Relaxed structures: NbWTi2O8

In NbWTi2O8, one Ti atom in 6 (site 1 of 2) was replaced by In or Hf. All runs used one cell of 36 atoms, in which the atoms and the lattice relaxed.

NbWTi2O8 (Pmmm), relaxed in r2SCAN (VASP):
{"group": "Pmmm", "cell": {"a": 2.917, "b": 6.634, "c": 6.823}, "sites": [["Nb", "1h", 0.5, 0.5, 0.5], ["O", "2o", 0.5, 0.2953, 0], ["O", "2p", 0.5, 0.1971, 0.5], ["O", "2q", 0, 0, 0.2073], ["O", "2r", 0, 0.5, 0.2908], ["Ti", "1c", 0, 0, 0.5], ["Ti", "1e", 0, 0.5, 0], ["W", "1b", 0.5, 0, 0]]}

NbWTi2O8 (Pmmm), relaxed in PBEsol (VASP):
{"group": "Pmmm", "cell": {"a": 2.897, "b": 6.626, "c": 6.812}, "sites": [["Nb", "1h", 0.5, 0.5, 0.5], ["O", "2o", 0.5, 0.2957, 0], ["O", "2p", 0.5, 0.1974, 0.5], ["O", "2q", 0, 0, 0.2072], ["O", "2r", 0, 0.5, 0.2914], ["Ti", "1c", 0, 0, 0.5], ["Ti", "1e", 0, 0.5, 0], ["W", "1b", 0.5, 0, 0]]}

In substituting for Ti (site 1 of 2) in NbWTi2O8 (Pmmm), 1 in 6, relaxed in r2SCAN (VASP):
{"group": "Pmmm", "cell": {"a": 6.654, "b": 6.842, "c": 8.867}, "sites": [["In", "1b", 0.5, 0, 0], ["Nb", "1h", 0.5, 0.5, 0.5], ["Nb", "2t", 0.5, 0.5, 0.1776], ["O", "2j", 0.2962, 0, 0.5], ["O", "2l", 0.1985, 0.5, 0.5], ["O", "2m", 0, 0.1917, 0], ["O", "2o", 0.5, 0.3124, 0], ["O", "4u", 0, 0.2113, 0.3373], ["O", "4v", 0.5, 0.2875, 0.3297], ["O", "4w", 0.2889, 0, 0.1843], ["O", "4x", 0.1945, 0.5, 0.1667], ["Ti", "1e", 0, 0.5, 0], ["Ti", "2r", 0, 0.5, 0.3331], ["Ti", "2s", 0.5, 0, 0.3394], ["W", "1c", 0, 0, 0.5], ["W", "2q", 0, 0, 0.1796]]}

In substituting for Ti (site 1 of 2) in NbWTi2O8 (Pmmm), 1 in 6, relaxed in PBEsol (VASP):
{"group": "Pmmm", "cell": {"a": 6.651, "b": 6.832, "c": 8.806}, "sites": [["In", "1b", 0.5, 0, 0], ["Nb", "1h", 0.5, 0.5, 0.5], ["Nb", "2t", 0.5, 0.5, 0.1766], ["O", "2j", 0.2946, 0, 0.5], ["O", "2l", 0.1986, 0.5, 0.5], ["O", "2m", 0, 0.1915, 0], ["O", "2o", 0.5, 0.3114, 0], ["O", "4u", 0, 0.2109, 0.3361], ["O", "4v", 0.5, 0.2887, 0.3301], ["O", "4w", 0.2888, 0, 0.1857], ["O", "4x", 0.195, 0.5, 0.1664], ["Ti", "1e", 0, 0.5, 0], ["Ti", "2r", 0, 0.5, 0.3331], ["Ti", "2s", 0.5, 0, 0.3402], ["W", "1c", 0, 0, 0.5], ["W", "2q", 0, 0, 0.1792]]}

Hf substituting for Ti (site 1 of 2) in NbWTi2O8 (Pmmm), 1 in 6, relaxed in r2SCAN (VASP):
{"group": "Pmmm", "cell": {"a": 6.659, "b": 6.848, "c": 8.834}, "sites": [["Hf", "1b", 0.5, 0, 0], ["Nb", "1h", 0.5, 0.5, 0.5], ["Nb", "2t", 0.5, 0.5, 0.1796], ["O", "2j", 0.2949, 0, 0.5], ["O", "2l", 0.1979, 0.5, 0.5], ["O", "2m", 0, 0.1887, 0], ["O", "2o", 0.5, 0.3054, 0], ["O", "4u", 0, 0.2116, 0.3347], ["O", "4v", 0.5, 0.2867, 0.3301], ["O", "4w", 0.2949, 0, 0.1751], ["O", "4x", 0.1962, 0.5, 0.1655], ["Ti", "1e", 0, 0.5, 0], ["Ti", "2r", 0, 0.5, 0.3334], ["Ti", "2s", 0.5, 0, 0.3419], ["W", "1c", 0, 0, 0.5], ["W", "2q", 0, 0, 0.1816]]}

Hf substituting for Ti (site 1 of 2) in NbWTi2O8 (Pmmm), 1 in 6, relaxed in PBEsol (VASP):
{"group": "Pmmm", "cell": {"a": 6.656, "b": 6.84, "c": 8.766}, "sites": [["Hf", "1b", 0.5, 0, 0], ["Nb", "1h", 0.5, 0.5, 0.5], ["Nb", "2t", 0.5, 0.5, 0.1791], ["O", "2j", 0.2938, 0, 0.5], ["O", "2l", 0.1982, 0.5, 0.5], ["O", "2m", 0, 0.1884, 0], ["O", "2o", 0.5, 0.3048, 0], ["O", "4u", 0, 0.2114, 0.3342], ["O", "4v", 0.5, 0.2868, 0.3305], ["O", "4w", 0.2946, 0, 0.176], ["O", "4x", 0.1965, 0.5, 0.1653], ["Ti", "1e", 0, 0.5, 0], ["Ti", "2r", 0, 0.5, 0.3333], ["Ti", "2s", 0.5, 0, 0.3424], ["W", "1c", 0, 0, 0.5], ["W", "2q", 0, 0, 0.1814]]}
